Computed properties of ZrPd2Zn (I4/mmm)

This crystal was built from ZrPd2Au (I4/mmm) by replacing Au by Zn.

Structure relaxed by r2SCAN in a DFT program. Relaxed separately: the hybrid HSE06.

Computing times, on virtual CPUs of a shared AMD EPYC server
Method | k-points | One run
r2SCAN | 12×12×12 | 54 s on 1 CPU
r2SCAN+SOC | 12×12×12 | 94 s on 1 CPU
HISS | 10×10×10 | 37 s on 6 CPUs
HSE06 | 10×10×10 | 37 s on 6 CPUs
One run is the wall time to compute the 4-atom cell from scratch, at fixed geometry with those k-points, plus any analysis of its bands, orbitals and charges, which differs between methods.

The plasma energy is the unscreened one, from the bands' slopes on the Fermi surface, which was sampled on a fine grid of its own, and not on the k-mesh. It is not the plasmon's energy, which is shifted by transitions between bands. Among metals that have been measured, Drude fits to optical data mostly come within 10% of such values for simple and noble metals. They are up to about 40% lower for transition metals and their compounds, and lower still for strongly correlated ones. The mean over directions is a root mean square. The resistivity is only the part that phonons cause in a perfect, ordered crystal, by the Boltzmann equation with harmonic phonons and no thermal expansion. In tests, half of 74 compounds measured 1.1 to 2 times r2SCAN's value, or 1.2 to 2.1 times PBEsol's, in part from their defects. A quarter measured more, carbides often several times as much, and a few about a third less than was computed. The mean over directions is the inverse of the mean conductivity, and is near a polycrystal's value. HSE06 tends to make a metal's bands too wide and its moments too large, so a GGA is often nearer to measurement.

The crystal is tetragonal (I4/mmm). Its primitive cell in POSCAR format:
ZrPd2Zn
1.0
-2.0349 2.0349 3.874
2.0349 -2.0349 3.874
2.0349 2.0349 -3.874
Zr Pd Zn
1 2 1
Direct
0 0 0
0.75 0.25 0.5
0.25 0.75 0.5
0.5 0.5 0

Property | Method and value
Formation energy (eV/atom) | r2SCAN gives −0.692, HSE06 gives −0.807
Volume per atom (Å³) | r2SCAN gives 16.04, HSE06 gives 16.09
Resistivity from phonons at 300 K (mean over directions), in μΩ cm | r2SCAN gives 35.4
Drude plasma energy (mean over directions), in eV | r2SCAN gives 2.32

It has no band gap in r2SCAN, and the states at the Fermi level are mainly Zr d and Pd d. It has none in HISS or HSE06 either.

At 0 K, r2SCAN finds no imaginary vibration in a supercell of 500 atoms.